MoZrCN (P4mm)

MoZrCN was built from TiZrCN (P4mm; itself made from TiN by substitution) by replacing Ti by Mo.

The geometry is from r2SCAN (VASP, 520 eV cutoff) under symmetry constraints. Values from PBEsol (GPAW) follow a separate relaxation.

Computing times, on virtual CPUs of a shared AMD EPYC server
Method | k-points | One run
r2SCAN (VASP) | 12×12×5 | not given
PBEsol (GPAW) | 12×12×5 | 2 min on 8 CPUs
OFR2 (VASP) | 12×12×5 | not given
HSE06 (VASP) | 10×10×4 | not given
PBEsol+DMFT (w2dynamics) | 14×14×6 | not given
One run is the wall time to compute the 8-atom cell from scratch, at fixed geometry with those k-points, plus any analysis of its bands, orbitals and charges, which differs between methods. HSE06 (VASP) takes its exact exchange from every second k-point along each axis. DMFT's k-points and times are for primitive cells, which can have fewer atoms, and one run covers its bands and all the iterations of its loop.

A machine-learned potential finds that this structure, once disturbed, distorts and gains at least 52 meV per atom. The formation energy's elemental references include diamond-cubic C. Optical values are for the mean permittivity over polarisations, from direct transitions, broadened by 0.1 eV or more, and lack excitons, local fields and phonons. They have a k-mesh of their own (20×20×8), which can leave them a few per cent off. Free electrons have Gaussian fillings of 0.2 eV here, and an assumed damping of 0.1 eV. In tests on known metals, the reflectance of orange or red light was typically 5 points off, but up to 30 in coloured ones such as copper and gold. In tests on known crystals, the index and extinction at 193 nm were typically 0.1 off, and at times 0.6.

The crystal is tetragonal (P4mm). Its primitive cell in extended XYZ format, in Å:
8
Lattice="3.1836 0 0 0 -3.1836 0 0 0 -9.0714" pbc="T T T"
C 0 0 -6.751
C 1.592 -1.592 -9.033
N 1.592 -1.592 -4.513
N 0 0 -2.277
Mo 1.592 -1.592 -6.764
Mo 0 0 -4.768
Zr 0 0 -8.969
Zr 1.592 -1.592 -2.282

Property | Method and value
Formation energy (eV/atom) | r2SCAN gives −0.773, PBEsol gives −0.757
Volume per atom (Å³) | r2SCAN gives 11.49, PBEsol gives 11.10
Reflectance at 589 nm (%) | r2SCAN gives 53.8, PBEsol gives 54.3
Refractive index at 589 nm | r2SCAN gives 2.64, PBEsol gives 2.21
Extinction coefficient at 193 nm | r2SCAN gives 1.98, PBEsol gives 1.98

It has no band gap in r2SCAN, and the states at the Fermi level are mainly Mo d. It has none in HSE06 either. In VASP, PBEsol gives a reflectance at 589 nm of 59.7% (while in GPAW it gives 54.3%). The hybrid HSE12s in the program VASP has no result, as it failed a test of convergence. Dynamical mean-field theory (PBEsol+DMFT in w2dynamics; U = 3.7 eV and J = 0.53 eV on Mo d; a static U of 6 eV on N p) describes the paramagnet at 600 K. Such results depend on U and J, and some true Mott insulators stay metals. The paramagnet is a Fermi liquid. It has a mass enhancement of 1.2 and no large unscreened d moment.

At 0 K, the machine-learned potential PET-OMat-S finds it unstable, with imaginary vibration at the zone centre (down to 163i cm⁻¹).